Computed properties of Hg2PbSn (Cmmm)

Hg2PbSn was modelled from In3Sn (C2/m) by replacing In by Pb, then replacing 66.7% of the Pb by Hg in an ordered pattern.

The DFT code relaxed the cell in PBEsol, with the DFT code's soft PAW datasets, plane waves to 420 eV, Gaussian smearing of 0.1 eV. A copy was also relaxed with the machine-learned potential PET-OMAD-S.

Computing times, on virtual CPUs of a shared Intel Xeon (Granite Rapids) server
Method | k-points | One run
PBEsol | 12×12×3 | 61 s on 1 CPU
r2SCAN | 12×12×3 | 83 s on 1 CPU
PET-OMAD-S | n/a | under 1 s on 1 CPU
One run is the wall time to compute the 4-atom cell from scratch, at fixed geometry with those k-points, plus any analysis of its bands, orbitals and charges, which differs between methods.

The cell's proportions changed by 36% as it relaxed. A machine-learned potential finds that this structure, once disturbed, distorts and gains at least 9 meV per atom. The density of states is a broadened average over interpolated bands, and can be 20% or more from the value at the Fermi level itself.

The crystal is orthorhombic (Cmmm). Its primitive cell in extended XYZ format, in Å:
4
Lattice="2.8255 -1.6906 0.3797 2.8255 1.6906 0.3797 -1.4357 0 10.6836" pbc="T T T"
Hg 1.741 0 8.452
Hg 2.475 0 2.991
Pb -0.718 0 5.342
Sn 0 0 0

Property | Method and value
Formation energy (eV/atom) | PBEsol gives 0.005, PET-OMAD-S gives 0.021
Volume per atom (Å³) | PBEsol gives 25.98, PET-OMAD-S gives 26.01
Density of states within 0.4 eV of E_F (states/eV per atom) | PBEsol gives 0.44

It has no band gap in PBEsol.

At 0 K, PBEsol finds a vibration that is very soft or unstable.